Relaxed structures: WSeS

In WSeS, a fraction x of the W atoms was replaced by Nb. Every composition used one cell of 24 atoms with 8 of these sites, and the atoms and the lattice relaxed.

WSeS (started in C2/m), relaxed in r2SCAN+D3(BJ)+SOC:
{"group": "P-1", "cell": {"a": 3.231, "b": 5.583, "c": 13.197, "alpha": 78.91, "beta": 82.97, "gamma": 90.0}, "sites": [["S", "2i", 0.1838, 0.8461, 0.1325], ["S", "2i", 0.4342, 0.7617, 0.6315], ["Se", "2i", 0.058, 0.7325, 0.384], ["Se", "2i", 0.3088, 0.6475, 0.8823], ["W", "2i", 0.1247, 0.4593, 0.2506], ["W", "2i", 0.3754, 0.0415, 0.7492]]}

Nb5W3Se8S8 (P1), relaxed in r2SCAN+D3(BJ)+SOC:
24
Lattice="-3.3374 -5.7696 0.098 -3.3397 5.7709 -0.0984 1.6691 -2.6639 -12.6211" pbc="T T T"
Se -3.34 -1.772 -11.253
Se -0.001 -1.794 -11.151
S -1.693 1.129 -10.995
S -1.648 -4.641 -10.896
Nb -1.741 -0.816 -9.481
Nb -1.598 -6.587 -9.382
W -0.001 -3.676 -9.433
Nb -3.339 -3.591 -9.424
S -0.001 -1.742 -7.991
S -3.34 -1.713 -7.881
Se -1.684 1.186 -7.818
Se -1.657 -4.584 -7.719
Se -5.008 -0.921 -4.877
Se -1.667 -0.924 -4.892
S -3.334 1.911 -4.67
S -3.34 -3.86 -4.572
W -5.008 0.979 -3.186
W -1.67 0.962 -3.185
Nb -3.351 3.926 -3.243
Nb -3.326 -1.843 -3.146
S -5.006 -0.869 -1.658
S -1.668 -0.868 -1.638
Se -3.333 1.963 -1.531
Se -3.342 -3.807 -1.434

NbSeS (P-1), relaxed in PBE+D3(BJ):
{"group": "P-1", "cell": {"a": 3.364, "b": 5.816, "c": 12.29, "alpha": 93.94, "beta": 97.62, "gamma": 90.02}, "sites": [["Nb", "2i", 0.1213, 0.5207, 0.7451], ["Nb", "2i", 0.3788, 0.9714, 0.2547], ["S", "2i", 0.0613, 0.8399, 0.6223], ["S", "2i", 0.3179, 0.6219, 0.1289], ["Se", "2i", 0.1901, 0.8784, 0.8871], ["Se", "2i", 0.4486, 0.6625, 0.3979]]}
